Relaxed structures: Hf3S4Se2

Sheets with different numbers of layers were taken from layered Hf3S4Se2, stacked as in the bulk. Each sheet stands free in vacuum, and its atoms and in-plane lattice relaxed.

A sheet of Hf3S4Se2 (Cm), 1 layer, relaxed in PBE+D3(BJ) (GPAW):
9
Lattice="9.6571 -0.0002 0 -0.6917 3.5893 0 0 0 16.0634" pbc="T T F"
Se 4.164 0.802 6.489
Se 0.671 1.991 6.491
S 6.886 3.188 6.696
Hf 6.223 1.199 8.142
Hf 2.761 2.393 8.131
Hf 8.946 3.585 8.134
S 2.07 0.399 9.539
S 8.289 1.597 9.576
S 4.816 2.789 9.565

A sheet of Hf3S4Se2 (Cm), 2 layers, relaxed in PBE+D3(BJ) (GPAW):
18
Lattice="9.6414 -0.0001 0 -0.6905 3.5832 0 0 0 21.9507" pbc="T T F"
Se 4.156 0.801 6.474
Se 0.675 1.988 6.468
S 6.87 3.182 6.678
Hf 6.211 1.197 8.129
Hf 2.758 2.39 8.12
Hf 8.932 3.579 8.108
S 2.064 0.398 9.523
S 8.28 1.596 9.551
S 4.806 2.784 9.556
Se 0.709 1.995 12.402
Se 6.879 3.184 12.405
S 4.133 0.796 12.581
Hf 0.01 0.002 14.049
Hf 6.182 1.191 14.037
Hf 2.777 2.393 14.029
S 2.072 0.399 15.465
S 8.265 1.593 15.455
S 4.831 2.789 15.477
